Crystal record: Ba4Hf2ZrTiO12 (I4/mmm)

This crystal was derived from Ba2HfTiO6 (P4mm; itself made from BaTiO3 by substitution) by replacing 50% of the Ti by Zr in an ordered pattern.

The geometry is from PBEsol (our DFT code, 420 eV cutoff) under symmetry constraints. Single-point runs followed with the hybrid B3LYP (VASP). Values from the machine-learned potential MACE-MPA-0 and r2SCAN (our DFT code) follow a separate relaxation.

Computing times, on virtual CPUs of a shared Intel Xeon (Granite Rapids) server
Method | k-points | One run
PBEsol (our DFT code) | 4×4×4 | 45 s on 1 CPU
r2SCAN (our DFT code) | 4×4×4 | 89 s on 4 CPUs
B3LYP (VASP) | 2×2×2 | not given
MACE-MPA-0 | n/a | under 1 s on 1 CPU
One run is the wall time to compute the 20-atom cell from scratch, at fixed geometry with those k-points, plus any analysis of its bands, orbitals and charges, which differs between methods.

Property | PBEsol | B3LYP | MACE-MPA-0 | r2SCAN
Band gap (eV) | 2.42 | 4.25 | n/a | 2.83
Formation energy (eV/atom) | −3.361 | n/a | −3.411 | −3.580
Volume per atom (Å³) | 13.94 | n/a | 14.55 | 14.17
Bulk modulus (GPa) | 170 | n/a | 158 | n/a
Shear modulus (GPa) | 105 | n/a | 94 | n/a

In PBEsol the gap is nearly direct in this ordered cell; the valence edge is mainly O p; the conduction edge is mainly Ti d and Zr d.

At 0 K, PBEsol finds no imaginary vibration at the zone centre, though MACE-MPA-0 finds it unstable, with imaginary vibration at the zone centre (down to 52i cm⁻¹). Its PBEsol energy of mixing from Ba2HfTiO6 and Ba2HfZrO6 in the P4/mmm structure is −3 meV/atom.

Tetragonal, I4/mmm (No. 139), with a = 5.824 Å, c = 16.447 Å
O 8f (1/4, 1/4, 1/4), 4e (0, 0, 0.1255), 4e (0, 0, 0.3800), 8h (0.257, 0.257, 0)
Zr 2a (0, 0, 0)
Ti 2b (0, 0, 1/2)
Ba 8g (0, 1/2, 0.1227)
Hf 4e (0, 0, 0.2523)

Hf has 6 O at 2.06 to 2.10 Å; Zr has 6 O at 2.06 to 2.12 Å; Ti has 6 O at 1.97 to 2.00 Å.